Orthorhombic Sr3Co8C6 from first principles

The starting structure is that of Sr3Rh8B6 (Fmmm), with Rh replaced by Co, and B replaced by C.

VASP relaxed the atoms and the lattice in PBE, with PBE PAW potentials (C, Co, Sr_sv), a 520 eV cutoff, Gaussian smearing of 0.1 eV and 6×6×6 k-points along the computed cell's own vectors. The spins are collinear and spin–orbit coupling is left out, so no moment has an orbital part. An atom's moment is the part within a sphere round it, so the atoms' moments needn't add up to the cell's. In a test, a search of spin orders like the one below ended with antiparallel spins for three in four known antiferromagnets, and with parallel ones for seven in eight ferromagnets.

Computing times, on virtual CPUs of a shared Intel Xeon server
Method | k-points | Work | Runs | Total CPU time
PBE (VASP) | 6×6×6 | 1 cell of 17 atoms, relaxed | 6 | 3.4 h
A total includes any relaxation, mostly from another method's geometry, and further runs for band edges, spin states, other properties or references, whose cells and meshes can differ.

The PBE formation energy is against the pure elements, each relaxed by the same method, and has no fitted corrections. In a test on known compounds, such values lay typically 0.05 eV per atom from measured enthalpies, and over 0.18 in one case of ten.

Net spin moment of the 17-atom cell: PBE gives 3.27 μB
Formation energy: PBE gives 0.175 eV/atom
Volume: PBE gives 11.22 Å³ per atom

In PBE the state given has parallel spins, and no gap or one of under 0.1 eV. Its spins started with sizes of 2.5 μB on Co. The crystal was first relaxed from a start with parallel spins, and two other patterns of signs were then tried at that geometry. The first state is the one given. The nearest other had antiparallel spins that cancel, and lay 12 meV per atom of Co above it. An order that wasn't tried may lie lower. The relaxation kept the symmetry of the atoms and their starting spins. Any distortions of under 0.02 Å were then averaged out.

As the formation energy is positive, the crystal is unstable against its elements in this method.

The crystal is orthorhombic, Fmmm (No. 69), with a = 5.074 Å, b = 9.516 Å, c = 15.799 Å. These and the sites are of the conventional cell, and the computed one has 17 atoms.

Element | Site | Position | Spin moment in PBE (μB)
C | 16m | 0, 0.1658, 0.1689 | 0.01
C | 8h | 0, 0.1605, 0 | 0.02
Co | 16j | 1/4, 1/4, 0.0844 | 0.44
Co | 8i | 0, 0, 0.0948 | 0.46
Co | 8f | 1/4, 1/4, 1/4 | 0.32
Sr | 8i | 0, 0, 0.3121 | −0.01
Sr | 4b | 0, 0, 1/2 | −0.03